Relaxed structures: Pb3S2Se

In Pb3S2Se, one Se atom in 4 was replaced by P, Sb or Bi. All runs used one cell of 24 atoms, in which the atoms and the lattice relaxed.

P substituting for Se in Pb3S2Se (P2/m), 1 in 4, relaxed in PBEsol (VASP):
24
Lattice="0 -8.3371 0 7.2684 -4.1685 -0.0034 -0.0048 4.1685 10.3258" pbc="T T T"
Pb 0.004 -2.084 0.025
S 6.056 -8.339 1.719
Se 2.423 -6.253 1.732
S 6.056 -4.166 1.719
Se 2.422 -2.084 1.767
Pb 4.859 -6.253 3.423
Pb 1.175 -4.216 3.506
Pb 4.901 -2.084 3.511
Pb 1.175 0.047 3.506
S 3.632 -8.335 5.161
S 7.265 -6.253 5.154
S 3.632 -4.171 5.161
S 7.26 -2.084 5.171
Pb 2.378 -2.084 6.836
Pb 6.05 -8.257 6.89
Pb 2.464 -6.253 6.935
Pb 6.05 -4.248 6.89
P 4.845 -6.253 8.567
S 1.205 -4.168 8.597
Se 4.842 -2.084 8.56
S 1.205 0 8.597
Pb 7.192 -6.253 10.249
Pb 3.669 -4.244 10.258
Pb 3.669 0.076 10.258

Sb substituting for Se in Pb3S2Se (P2/m), 1 in 4, relaxed in PBEsol (VASP):
24
Lattice="0 -8.402 0 7.3277 -4.201 -0.0019 -0.0027 4.201 10.4079" pbc="T T T"
Pb 3.65 -8.381 0.006
Pb 0.025 -6.302 0.008
Pb 7.324 -6.302 0.004
Pb 3.65 -4.222 0.006
S 6.112 -8.387 1.746
S 6.112 -4.217 1.746
Se 2.429 -2.101 1.761
Se 2.456 -6.302 1.861
Pb 4.924 -6.302 3.501
Pb 1.18 -4.202 3.529
Pb 4.914 -2.101 3.49
Pb 1.18 0.001 3.529
S 7.307 -10.503 5.11
S 3.664 -4.184 5.201
S 0.017 -2.101 5.214
S 3.664 -0.017 5.201
Pb 6.148 -8.42 6.865
Pb 2.38 -6.302 6.909
Pb 6.148 -4.183 6.865
Pb 2.407 -2.101 6.903
Sb 4.885 -6.302 8.635
Se 4.889 -2.101 8.629
S 1.22 -4.201 8.669
S 1.22 0 8.669

Bi substituting for Se in Pb3S2Se (P2/m), 1 in 4, relaxed in PBEsol (VASP):
24
Lattice="0 -8.4388 0 7.3416 -4.2194 0.0021 0.003 4.2194 10.4117" pbc="T T T"
Pb 3.644 -8.391 0.029
Pb 0.054 -6.329 0.028
Pb 3.644 -4.267 0.029
S 6.128 -8.414 1.758
S 6.128 -4.244 1.758
Se 2.432 -2.11 1.763
Se 2.462 -6.329 1.886
Pb 4.947 -6.329 3.515
Pb 1.182 -4.203 3.528
Pb 4.917 -2.11 3.48
Pb 1.182 -0.017 3.528
S 7.324 -10.548 5.103
S 3.673 -4.194 5.203
S 0.022 -2.11 5.214
S 3.673 -0.026 5.203
Pb 6.172 -8.485 6.844
Pb 6.172 -4.173 6.844
Pb 2.362 -6.329 6.888
Pb 2.416 -2.11 6.912
Bi 4.9 -6.329 8.642
Se 4.903 -2.11 8.634
S 1.228 -4.219 8.676
S 1.228 0 8.676
Pb 7.341 -2.11 10.412
